Relaxed structures: TaPd6Zn

In TaPd6Zn, a fraction x of the Ta atoms was replaced by Nb. Every composition used one cell of 16 atoms with 2 of these sites, and the atoms and the lattice relaxed.

TaPd6Zn (P4/mmm), relaxed in SOGGA (VASP):
{"group": "P4/mmm", "cell": {"a": 3.882, "c": 7.664}, "sites": [["Pd", "1c", 0.5, 0.5, 0], ["Pd", "1d", 0.5, 0.5, 0.5], ["Pd", "4i", 0, 0.5, 0.248], ["Ta", "1a", 0, 0, 0], ["Zn", "1b", 0, 0, 0.5]]}

TaPd6Zn (P4/mmm), relaxed in HISS (our DFT code):
{"group": "P4/mmm", "cell": {"a": 3.908, "c": 7.78}, "sites": [["Pd", "1c", 0.5, 0.5, 0], ["Pd", "1d", 0.5, 0.5, 0.5], ["Pd", "4i", 0, 0.5, 0.2441], ["Ta", "1a", 0, 0, 0], ["Zn", "1b", 0, 0, 0.5]]}

TaNbPd12Zn2 (I4/mmm), relaxed in PBEsol (our DFT code):
{"group": "I4/mmm", "cell": {"a": 5.508, "c": 15.401}, "sites": [["Nb", "2a", 0, 0, 0], ["Pd", "4c", 0, 0.5, 0], ["Pd", "4d", 0, 0.5, 0.25], ["Pd", "16m", 0.2497, 0.2497, 0.3761], ["Ta", "2b", 0, 0, 0.5], ["Zn", "4e", 0, 0, 0.2497]]}

TaNbPd12Zn2 (I4/mmm), relaxed in SOGGA (VASP):
{"group": "I4/mmm", "cell": {"a": 5.489, "c": 15.332}, "sites": [["Nb", "2a", 0, 0, 0], ["Pd", "4c", 0, 0.5, 0], ["Pd", "4d", 0, 0.5, 0.25], ["Pd", "16m", 0.2498, 0.2498, 0.3758], ["Ta", "2b", 0, 0, 0.5], ["Zn", "4e", 0, 0, 0.2498]]}

TaNbPd12Zn2 (I4/mmm), relaxed in HISS (our DFT code):
{"group": "I4/mmm", "cell": {"a": 5.528, "c": 15.552}, "sites": [["Nb", "2a", 0, 0, 0], ["Pd", "4c", 0, 0.5, 0], ["Pd", "4d", 0, 0.5, 0.25], ["Pd", "16m", 0.2496, 0.2496, 0.3778], ["Ta", "2b", 0, 0, 0.5], ["Zn", "4e", 0, 0, 0.2498]]}

TaNbPd12Zn2 (I4/mmm), relaxed in HSE06 (our DFT code):
{"group": "I4/mmm", "cell": {"a": 5.537, "c": 15.576}, "sites": [["Nb", "2a", 0, 0, 0], ["Pd", "4c", 0, 0.5, 0], ["Pd", "4d", 0, 0.5, 0.25], ["Pd", "16m", 0.2497, 0.2497, 0.3777], ["Ta", "2b", 0, 0, 0.5], ["Zn", "4e", 0, 0, 0.2498]]}

NbPd6Zn (P4/mmm), relaxed in PBEsol (our DFT code):
{"group": "P4/mmm", "cell": {"a": 3.895, "c": 7.702}, "sites": [["Nb", "1a", 0, 0, 0], ["Pd", "1c", 0.5, 0.5, 0], ["Pd", "1d", 0.5, 0.5, 0.5], ["Pd", "4i", 0, 0.5, 0.2483], ["Zn", "1b", 0, 0, 0.5]]}

NbPd6Zn (P4/mmm), relaxed in SOGGA (VASP):
{"group": "P4/mmm", "cell": {"a": 3.88, "c": 7.667}, "sites": [["Nb", "1a", 0, 0, 0], ["Pd", "1c", 0.5, 0.5, 0], ["Pd", "1d", 0.5, 0.5, 0.5], ["Pd", "4i", 0, 0.5, 0.2486], ["Zn", "1b", 0, 0, 0.5]]}

NbPd6Zn (P4/mmm), relaxed in HISS (our DFT code):
{"group": "P4/mmm", "cell": {"a": 3.909, "c": 7.774}, "sites": [["Nb", "1a", 0, 0, 0], ["Pd", "1c", 0.5, 0.5, 0], ["Pd", "1d", 0.5, 0.5, 0.5], ["Pd", "4i", 0, 0.5, 0.2447], ["Zn", "1b", 0, 0, 0.5]]}

NbPd6Zn (P4/mmm), relaxed in HSE06 (our DFT code):
{"group": "P4/mmm", "cell": {"a": 3.915, "c": 7.787}, "sites": [["Nb", "1a", 0, 0, 0], ["Pd", "1c", 0.5, 0.5, 0], ["Pd", "1d", 0.5, 0.5, 0.5], ["Pd", "4i", 0, 0.5, 0.245], ["Zn", "1b", 0, 0, 0.5]]}
